Relaxed structures: BaIBr

In BaIBr, a fraction x of the Ba atoms was replaced by Sr. Every composition used one cell of 12 atoms with 4 of these sites, and the atoms and the lattice relaxed.

Ba3SrI4Br4 (Pm), relaxed in PBEsol:
{"group": "Pm", "cell": {"a": 8.539, "b": 4.957, "c": 9.877, "beta": 90.38}, "sites": [["Ba", "1a", 0.2286, 0, 0.6239], ["Ba", "1a", 0.7303, 0, 0.8744], ["Ba", "1b", 0.2709, 0.5, 0.1279], ["Br", "1a", 0.357, 0, 0.9336], ["Br", "1a", 0.8515, 0, 0.5574], ["Br", "1b", 0.1357, 0.5, 0.433], ["Br", "1b", 0.6478, 0.5, 0.0741], ["I", "1a", 0.4761, 0, 0.3338], ["I", "1a", 0.9699, 0, 0.1712], ["I", "1b", 0.0277, 0.5, 0.8294], ["I", "1b", 0.5321, 0.5, 0.6653], ["Sr", "1b", 0.7724, 0.5, 0.3758]]}

BaSrI2Br2 (Pmn21), relaxed in PBEsol:
{"group": "Pmn2_1", "cell": {"a": 4.901, "b": 8.476, "c": 9.805}, "sites": [["Ba", "2a", 0, 0.0213, 0.8734], ["Br", "2a", 0, 0.4006, 0.9355], ["Br", "2a", 0, 0.8859, 0.5673], ["I", "2a", 0, 0.2848, 0.3316], ["I", "2a", 0, 0.7712, 0.1675], ["Sr", "2a", 0, 0.5219, 0.6247]]}

BaSr3I4Br4 (Pm), relaxed in PBEsol:
{"group": "Pm", "cell": {"a": 8.414, "b": 4.842, "c": 9.734, "beta": 90.3}, "sites": [["Ba", "1b", 0.2711, 0.5, 0.1274], ["Br", "1a", 0.3593, 0, 0.9249], ["Br", "1a", 0.8559, 0, 0.5657], ["Br", "1b", 0.1421, 0.5, 0.4416], ["Br", "1b", 0.65, 0.5, 0.064], ["I", "1a", 0.4764, 0, 0.3357], ["I", "1a", 0.966, 0, 0.1711], ["I", "1b", 0.0231, 0.5, 0.8307], ["I", "1b", 0.5294, 0.5, 0.665], ["Sr", "1a", 0.2266, 0, 0.626], ["Sr", "1a", 0.727, 0, 0.8719], ["Sr", "1b", 0.7732, 0.5, 0.3761]]}

SrIBr (Pnma), relaxed in r2SCAN:
{"group": "Pnma", "cell": {"a": 8.507, "b": 4.864, "c": 9.828}, "sites": [["Br", "4c", 0.1446, 0.25, 0.5652], ["I", "4c", 0.0265, 0.25, 0.1678], ["Sr", "4c", 0.2255, 0.75, 0.3737]]}

SrIBr (Pnma), relaxed in PBEsol:
{"group": "Pnma", "cell": {"a": 8.349, "b": 4.782, "c": 9.655}, "sites": [["Br", "4c", 0.1447, 0.25, 0.5655], ["I", "4c", 0.0269, 0.25, 0.167], ["Sr", "4c", 0.2264, 0.75, 0.3729]]}
